Relaxed structures: YFeO3

Films of YFeO3 with (001) faces were cut to different thicknesses. Each has the bulk's composition, and bare surfaces. The in-plane lattice was held at the bulk's, and all atoms relaxed.

YFeO3 (Pnma), spin-polarized, relaxed in r2SCAN (doubtful):
{"group": "Pnma", "cell": {"a": 5.619, "b": 7.632, "c": 5.292}, "sites": [["Fe", "4a", 0, 0, 0], ["O", "4c", 0.0419, 0.75, 0.1154], ["O", "8d", 0.1939, 0.5591, 0.691], ["Y", "4c", 0.0708, 0.25, 0.4809]]}

The (001) surface of YFeO3 (Pnma), 5.1 Å film, spin-polarized, relaxed in PBEsol:
20
Lattice="5.5421 0 0 0 7.3643 0 0 0 17.5547" pbc="T T F"
O 1.727 3.767 6.636
O 1.727 7.28 6.636
O 5.094 5.523 6.737
Y 2.955 5.523 7.242
Fe 0.092 3.818 7.399
Fe 0.092 7.228 7.399
O 0.17 1.841 7.645
Y 2.393 1.841 7.713
O 3.959 3.703 8.269
O 3.959 7.343 8.269
O 1.188 3.703 9.286
O 1.188 7.343 9.286
Y 5.164 1.841 9.842
O 2.941 1.841 9.91
Fe 2.863 3.818 10.155
Fe 2.863 7.228 10.155
Y 0.184 5.523 10.313
O 2.323 5.523 10.818
O 4.498 3.767 10.919
O 4.498 7.28 10.919

The (001) surface of YFeO3 (Pnma), 5.1 Å film, spin-polarized, relaxed in r2SCAN:
20
Lattice="5.6186 0 0 0 7.6313 0 0 0 17.5547" pbc="T T F"
O 1.754 3.903 6.649
O 1.754 7.544 6.649
O 5.198 5.723 6.828
Y 3.01 5.723 7.175
Fe 0.107 3.947 7.446
Fe 0.107 7.5 7.446
O 0.175 1.908 7.67
Y 2.421 1.908 7.672
O 3.974 3.844 8.227
O 3.974 7.603 8.227
O 1.164 3.844 9.328
O 1.164 7.603 9.328
O 2.984 1.908 9.884
Y 5.23 1.908 9.883
Fe 2.916 3.947 10.109
Fe 2.916 7.5 10.109
Y 0.201 5.723 10.38
O 2.389 5.723 10.727
O 4.564 3.903 10.906
O 4.564 7.544 10.906

The (001) surface of YFeO3 (Pnma), 7.7 Å film, spin-polarized, relaxed in PBEsol:
30
Lattice="5.5421 0 0 0 7.3643 0 0 0 20.1204" pbc="T T F"
O 2.146 0.095 6.539
O 2.146 3.587 6.539
O 5.351 5.523 6.8
Y 3.174 5.523 7.13
Fe 0.484 3.752 7.366
Fe 0.484 7.294 7.366
Y 3.192 1.841 7.451
O 5.419 1.841 7.605
O 3.933 4.037 8.602
O 3.933 7.009 8.602
O 1.148 4.022 9.126
O 1.148 7.024 9.126
O 2.556 1.841 9.502
Y 5.188 5.523 10.037
Fe 2.771 0 10.06
Y 0.354 1.841 10.083
Fe 2.771 3.682 10.06
O 2.986 5.523 10.619
O 4.394 0.34 10.994
O 4.394 3.342 10.994
O 1.609 0.355 11.519
O 1.609 3.327 11.519
O 0.123 5.523 12.516
Y 2.35 5.523 12.669
Fe 5.058 0.07 12.755
Fe 5.058 3.612 12.755
Y 2.368 1.841 12.991
O 0.191 1.841 13.32
O 3.396 3.777 13.581
O 3.396 7.269 13.581

The (001) surface of YFeO3 (Pnma), 7.7 Å film, spin-polarized, relaxed in r2SCAN (doubtful):
30
Lattice="5.6186 0 0 0 7.6313 0 0 0 20.1204" pbc="T T F"
O 2.095 0.097 6.553
O 2.095 3.718 6.553
O 5.433 5.723 6.716
Y 3.212 5.723 7.078
Y 3.174 1.908 7.369
Fe 0.421 3.913 7.37
Fe 0.421 7.534 7.37
O 5.437 1.908 7.566
O 3.99 4.238 8.501
O 3.99 7.208 8.501
O 1.05 4.209 9.12
O 1.05 7.238 9.12
O 2.549 1.908 9.399
Y 5.249 5.723 10.025
Fe 2.809 0 10.06
Y 0.37 1.908 10.095
Fe 2.809 3.816 10.06
O 3.069 5.723 10.722
O 4.569 0.394 11
O 4.569 3.422 11
O 1.629 0.423 11.619
O 1.629 3.393 11.619
O 0.182 5.723 12.554
Fe 5.197 0.097 12.75
Fe 5.197 3.718 12.75
Y 2.444 5.723 12.752
Y 2.407 1.908 13.042
O 0.185 1.908 13.404
O 3.524 3.913 13.568
O 3.524 7.534 13.568

The (001) surface of YFeO3 (Pnma), 10.3 Å film, spin-polarized, relaxed in PBEsol:
40
Lattice="5.5421 0 0 0 7.3643 0 0 0 22.686" pbc="T T F"
O 2.044 0.102 6.54
O 2.044 3.58 6.54
O 5.256 5.523 6.924
Y 3.056 5.523 7.112
Fe 0.4 3.724 7.38
Fe 0.4 7.322 7.38
Y 3.079 1.841 7.537
O 5.303 1.841 7.641
O 3.741 4.029 8.625
O 3.741 7.017 8.625
O 1.013 3.982 9.174
O 1.013 7.065 9.174
O 2.46 1.841 9.59
Y 5.009 5.523 9.874
Y 0.248 1.841 10.106
Fe 2.614 3.731 10.133
Fe 2.614 7.316 10.133
O 2.848 5.523 10.665
O 4.269 0.407 11.062
O 4.269 3.275 11.062
O 1.497 0.407 11.624
O 1.497 3.275 11.624
O 0.077 5.523 12.021
Y 3.019 1.841 12.58
Fe 5.385 3.731 12.553
Fe 5.385 7.316 12.553
Y 2.238 5.523 12.812
O 5.231 1.841 13.096
O 3.784 3.982 13.512
O 3.784 7.065 13.512
O 0.97 4.029 14.061
O 0.97 7.017 14.061
O 2.532 1.841 15.045
Y 0.308 1.841 15.149
Fe 3.171 3.724 15.306
Fe 3.171 7.322 15.306
Y 0.285 5.523 15.574
O 2.485 5.523 15.762
O 4.815 0.102 16.146
O 4.815 3.58 16.146

The (001) surface of YFeO3 (Pnma), 10.3 Å film, spin-polarized, relaxed in r2SCAN (doubtful):
40
Lattice="5.6186 0 0 0 7.6313 0 0 0 22.686" pbc="T T F"
O 1.998 0.09 6.504
O 1.998 3.726 6.504
O 5.349 5.723 6.721
Y 3.118 5.723 7.01
Y 3.08 1.908 7.35
Fe 0.332 3.887 7.327
Fe 0.332 7.56 7.327
O 5.339 1.908 7.481
O 3.867 4.218 8.442
O 3.867 7.229 8.442
O 0.917 4.142 9.104
O 0.917 7.305 9.104
O 2.463 1.908 9.371
Y 5.128 5.723 9.89
Fe 2.732 3.84 10.02
Fe 2.732 7.607 10.02
Y 0.282 1.908 10.089
O 2.952 5.723 10.656
O 4.392 0.504 11.062
O 4.392 3.312 11.062
O 1.582 0.504 11.624
O 1.582 3.312 11.624
O 0.143 5.723 12.03
Y 3.092 1.908 12.598
Fe 5.541 3.84 12.666
Fe 5.541 7.607 12.666
Y 2.319 5.723 12.796
O 5.272 1.908 13.315
O 3.726 4.142 13.583
O 3.726 7.305 13.583
O 1.058 4.218 14.244
O 1.058 7.229 14.244
O 2.529 1.908 15.205
Y 0.271 1.908 15.336
Fe 3.141 3.887 15.359
Fe 3.141 7.56 15.359
Y 0.309 5.723 15.676
O 2.54 5.723 15.965
O 4.807 0.09 16.182
O 4.807 3.726 16.182
